SnPbSi4Ge6 (P1)

SnPbSi4Ge6 was modelled from SnSi2Ge3 (Cm; itself made from Si by substitution) by replacing 50% of the Sn by Pb in an ordered pattern.

Method
The geometry is from PBEsol (GPAW, 550 eV cutoff). Values from the machine-learned potential PET-OMat-S follow a separate relaxation.

Computing times, on virtual CPUs of a shared server
Method | k-points | One run
PBEsol (GPAW) | 5×5×5 | 3.8 min on 6 CPUs
revTPSS (VASP) | 5×5×5 | not given
PET-OMat-S | n/a | under 1 s on 1 CPU
One run is the wall time to compute the 12-atom cell from scratch, at fixed geometry with those k-points, plus any analysis of its bands, orbitals and charges, which differs between methods.

Properties
Method | Formation energy (eV/atom) | Volume per atom (Å³) | Bulk modulus (GPa)
PBEsol | 0.098 | 23.88 | n/a
PET-OMat-S | 0.107 | 24.75 | 57

It has no band gap in PBEsol.

Stability
At 0 K, PET-OMat-S finds no imaginary vibration at the zone centre. In PBEsol it is unstable against its elements.

Structure
The crystal is triclinic, P1 (No. 1), with a = 7.046 Å, b = 7.059 Å, c = 7.065 Å, α = 99.9°, β = 99.7°, γ = 119.9°. Its sites are Si (0.757, 0.735, 0.254), (0.258, 0.229, 0.756), (0.035, 0.712, 0.127), (0.535, 0.210, 0.627); Ge (0.382, 0.375, 0.122), (0.881, 0.876, 0.621), (0.094, 0.432, 0.229), (0.602, 0.940, 0.737), (0.892, 0.584, 0.761), (0.399, 0.083, 0.260); Pb (0.208, 0.537, 0.628); Sn (0.708, 0.038, 0.127).